Relaxed structures: SnGeS2Se2

A uniaxial stress strained a sheet of SnGeS2Se2 along a shortest lattice vector. Positive strain is tensile. The atoms and the rest of the lattice relaxed, so that the only stress is the imposed one.

A sheet of SnGeS2Se2, relaxed in r2SCAN (VASP):
6
Lattice="0 -6.2969 0 3.6339 0 0 0 0 16.1986" pbc="T T F"
Se 1.817 -5.149 6.516
S 0 -2.164 6.726
Ge 1.817 -3.148 8.099
Sn 0 0 8.099
S 0 -4.132 9.473
Se 1.817 -1.148 9.683

A sheet of SnGeS2Se2, relaxed in WC (GPAW):
6
Lattice="0 -6.2523 0 3.6076 0 0 0 0 16.1986" pbc="T T F"
Se 1.804 -5.109 6.504
S 0 -2.153 6.712
Ge 1.804 -3.126 8.099
Sn 0 0 8.099
S 0 -4.099 9.486
Se 1.804 -1.143 9.695

A sheet of SnGeS2Se2, -2% uniaxial strain along a shortest lattice vector, relaxed in r2SCAN (VASP):
6
Lattice="0 -6.3292 0 3.5616 0 0 0 0 16.1986" pbc="T T F"
Se 1.781 -5.177 6.504
S 0 -2.177 6.722
Ge 1.781 -3.165 8.099
Sn 0 0 8.099
S 0 -4.152 9.476
Se 1.781 -1.153 9.694

A sheet of SnGeS2Se2, -2% uniaxial strain along a shortest lattice vector, relaxed in PBEsol (ABINIT):
6
Lattice="0 -6.2866 0 3.5337 0 0 0 0 16.1986" pbc="T T F"
Se 1.767 -5.134 6.494
S 0 -2.164 6.709
Ge 1.767 -3.143 8.099
Sn 0 0 8.099
S 0 -4.122 9.49
Se 1.767 -1.153 9.705

A sheet of SnGeS2Se2, -2% uniaxial strain along a shortest lattice vector, relaxed in WC (GPAW):
6
Lattice="0 -6.2853 0 3.5355 0 0 0 0 16.1986" pbc="T T F"
Se 1.768 -5.133 6.492
S 0 -2.161 6.708
Ge 1.768 -3.143 8.099
Sn 0 0 8.099
S 0 -4.124 9.49
Se 1.768 -1.153 9.706

A sheet of SnGeS2Se2, -1% uniaxial strain along a shortest lattice vector, relaxed in r2SCAN (VASP):
6
Lattice="0 -6.3132 0 3.5979 0 0 0 0 16.1986" pbc="T T F"
Se 1.799 -5.163 6.51
S 0 -2.171 6.724
Ge 1.799 -3.157 8.099
Sn 0 0 8.099
S 0 -4.142 9.475
Se 1.799 -1.15 9.688

A sheet of SnGeS2Se2, -1% uniaxial strain along a shortest lattice vector, relaxed in PBEsol (ABINIT):
6
Lattice="0 -6.272 0 3.5698 0 0 0 0 16.1986" pbc="T T F"
Se 1.785 -5.124 6.5
S 0 -2.162 6.711
Ge 1.785 -3.136 8.099
Sn 0 0 8.099
S 0 -4.11 9.487
Se 1.785 -1.148 9.699

A sheet of SnGeS2Se2, -1% uniaxial strain along a shortest lattice vector, relaxed in WC (GPAW):
6
Lattice="0 -6.2691 0 3.5716 0 0 0 0 16.1986" pbc="T T F"
Se 1.786 -5.121 6.498
S 0 -2.158 6.71
Ge 1.786 -3.135 8.099
Sn 0 0 8.099
S 0 -4.111 9.488
Se 1.786 -1.148 9.701

A sheet of SnGeS2Se2, +1% uniaxial strain along a shortest lattice vector, relaxed in r2SCAN (VASP):
6
Lattice="0 -6.28 0 3.6706 0 0 0 0 16.1986" pbc="T T F"
Se 1.835 -5.134 6.522
S 0 -2.157 6.727
Ge 1.835 -3.14 8.099
Sn 0 0 8.099
S 0 -4.123 9.472
Se 1.835 -1.146 9.677

A sheet of SnGeS2Se2, +1% uniaxial strain along a shortest lattice vector, relaxed in PBEsol (ABINIT):
6
Lattice="0 -6.2374 0 3.6419 0 0 0 0 16.1986" pbc="T T F"
Se 1.821 -5.097 6.511
S 0 -2.151 6.714
Ge 1.821 -3.119 8.099
Sn 0 0 8.099
S 0 -4.086 9.484
Se 1.821 -1.14 9.688

A sheet of SnGeS2Se2, +1% uniaxial strain along a shortest lattice vector, relaxed in WC (GPAW):
6
Lattice="0 -6.2349 0 3.6437 0 0 0 0 16.1986" pbc="T T F"
Se 1.822 -5.095 6.509
S 0 -2.148 6.714
Ge 1.822 -3.117 8.099
Sn 0 0 8.099
S 0 -4.087 9.485
Se 1.822 -1.139 9.69

A sheet of SnGeS2Se2, +2% uniaxial strain along a shortest lattice vector, relaxed in r2SCAN (VASP):
6
Lattice="0 -6.2629 0 3.707 0 0 0 0 16.1986" pbc="T T F"
Se 1.853 -5.118 6.527
S 0 -2.149 6.729
Ge 1.853 -3.131 8.099
Sn 0 0 8.099
S 0 -4.114 9.47
Se 1.853 -1.145 9.671

A sheet of SnGeS2Se2, +2% uniaxial strain along a shortest lattice vector, relaxed in PBEsol (ABINIT):
6
Lattice="0 -6.2201 0 3.678 0 0 0 0 16.1986" pbc="T T F"
Se 1.839 -5.083 6.516
S 0 -2.145 6.716
Ge 1.839 -3.11 8.099
Sn 0 0 8.099
S 0 -4.075 9.482
Se 1.839 -1.137 9.683

A sheet of SnGeS2Se2, +2% uniaxial strain along a shortest lattice vector, relaxed in WC (GPAW):
6
Lattice="0 -6.2174 0 3.6798 0 0 0 0 16.1986" pbc="T T F"
Se 1.84 -5.081 6.514
S 0 -2.142 6.716
Ge 1.84 -3.109 8.099
Sn 0 0 8.099
S 0 -4.075 9.483
Se 1.84 -1.136 9.684

A sheet of SnGeS2Se2, +2% uniaxial strain along a shortest lattice vector, other dimensions held, relaxed in r2SCAN (VASP):
6
Lattice="0 -6.2969 0 3.707 0 0 0 0 16.1986" pbc="T T F"
Se 1.853 -5.146 6.53
S 0 -2.161 6.732
Ge 1.853 -3.148 8.099
Sn 0 0 8.099
S 0 -4.136 9.467
Se 1.853 -1.151 9.669

A sheet of SnGeS2Se2, +2% uniaxial strain along a shortest lattice vector, other dimensions held, relaxed in PBEsol (ABINIT):
6
Lattice="0 -6.2552 0 3.678 0 0 0 0 16.1986" pbc="T T F"
Se 1.839 -5.111 6.519
S 0 -2.157 6.72
Ge 1.839 -3.128 8.099
Sn 0 0 8.099
S 0 -4.099 9.479
Se 1.839 -1.144 9.679

A sheet of SnGeS2Se2, +2% uniaxial strain along a shortest lattice vector, other dimensions held, relaxed in WC (GPAW):
6
Lattice="0 -6.2524 0 3.6798 0 0 0 0 16.1986" pbc="T T F"
Se 1.84 -5.109 6.517
S 0 -2.153 6.719
Ge 1.84 -3.126 8.099
Sn 0 0 8.099
S 0 -4.099 9.479
Se 1.84 -1.144 9.681
